Relaxed structures: BaTiO3

Shear strain was applied to BaTiO3 between [110] and [001]. The strain is the decrease of the right angle between them, in hundredths of a radian. Only the atoms relaxed in the strained cells.

BaTiO3 (Pm-3m), +0.75% shear strain between [110] and [001], relaxed in PBEsol (GPAW):
{"group": "C2/m", "cell": {"a": 5.631, "b": 5.631, "c": 3.982, "beta": 90.43}, "sites": [["Ba", "2d", 0, 0.5, 0.5], ["O", "2c", 0, 0, 0.5], ["O", "4e", 0.25, 0.25, 0], ["Ti", "2a", 0, 0, 0]]}

BaTiO3 (Pm-3m), +1.5% shear strain between [110] and [001], relaxed in PBEsol (GPAW):
{"group": "C2/m", "cell": {"a": 5.632, "b": 5.631, "c": 3.982, "beta": 90.86}, "sites": [["Ba", "2d", 0, 0.5, 0.5], ["O", "2c", 0, 0, 0.5], ["O", "4e", 0.25, 0.25, 0], ["Ti", "2a", 0, 0, 0]]}

BaTiO3 (Pm-3m), +2.25% shear strain between [110] and [001], relaxed in PBEsol (GPAW):
{"group": "C2/m", "cell": {"a": 5.632, "b": 5.631, "c": 3.982, "beta": 91.29}, "sites": [["Ba", "2d", 0, 0.5, 0.5], ["O", "2c", 0, 0, 0.5], ["O", "4e", 0.25, 0.25, 0], ["Ti", "2a", 0, 0, 0]]}
